Crystal record: Ba4Sn3TeS12 (Pm)

This crystal was built from BaTeS3 (Pnma) by replacing 75% of the Te by Sn in an ordered pattern.

How was it computed?
The geometry is from PBEsol (VASP, 520 eV cutoff) under symmetry constraints. Single-point runs followed with the hybrid HSE06 (VASP).

Computing times, on virtual CPUs of a shared Intel Xeon server
Method | k-points | One run
PBEsol (VASP) | 3×3×2 | 3.7 min on 4 CPUs
r2SCAN (VASP) | 3×3×2 | 14 min on 2 CPUs
HSE06 (VASP) | 2×2×1 | 5.1 min on 8 CPUs
HSEsol (VASP) | 2×2×1 | 4.2 min on 8 CPUs
One run is the wall time to compute the 20-atom cell from scratch, at fixed geometry with those k-points, plus any analysis of its bands, orbitals and charges, which differs between methods.

Spin-orbit coupling is left out of the properties listed below, though the crystal holds Te. The formation energy's elemental references include the S8 molecule. Optical values are for the mean permittivity over polarisations, from direct transitions, broadened by 0.1 eV or more, and lack excitons, local fields and phonons. They have a k-mesh of their own, which can leave them a few per cent off. For HSE06 they come from the transitions of PBEsol, all moved by the difference between the direct gaps, which can jump by a few tenths of an eV where that gap changes its k-point or its bands. The onset of absorption is not the band gap. In tests on known crystals, it was typically 23% too low in PBEsol and 8% too low in r2SCAN, but 9% too high with the hybrid HSE06.

Where are the atoms?
Monoclinic, Pm (No. 6), with a = 6.507 Å, b = 6.887 Å, c = 11.281 Å, β = 90.0°
S 1a (0.649, 0, 0.0720), 1b (0.357, 1/2, 0.9253), 1b (0.856, 1/2, 0.5743), 1a (0.135, 0, 0.4343), 2c (0.650, 0.254, 0.3396), 2c (0.356, 0.251, 0.6613), 2c (0.857, 0.250, 0.8383), 2c (0.138, 0.258, 0.1576)
Sn 1a (0.917, 0, 0.2513), 1b (0.099, 1/2, 0.7501), 1b (0.598, 1/2, 0.7495)
Te 1a (0.414, 0, 0.2496)
Ba 1a (0.745, 0, 0.5888), 1b (0.241, 1/2, 0.4127), 1b (0.744, 1/2, 0.0857), 1a (0.245, 0, 0.9126)

What does the calculation predict?
Method | Band gap (eV) | Formation energy (eV/atom) | Volume per atom (Å³) | Onset of strong absorption (10 per μm), in eV
PBEsol | 0.77 | −1.077 | 25.27 | n/a
HSE06 | 1.42 | n/a | n/a | 2.45

In PBEsol the gap is indirect; the valence edge is mainly S p; the conduction edge is mainly Sn s and S p. The machine-learned potential PET-OMat-S disagrees on the volume per atom, giving 27.25 Å³.

What is known of its stability?
At 0 K, the machine-learned potential PET-OMat-S finds a vibration that is very soft or unstable. Its PBEsol energy of mixing from BaTeS3 and BaSnS3 in the Pnma structure is +12 meV/atom.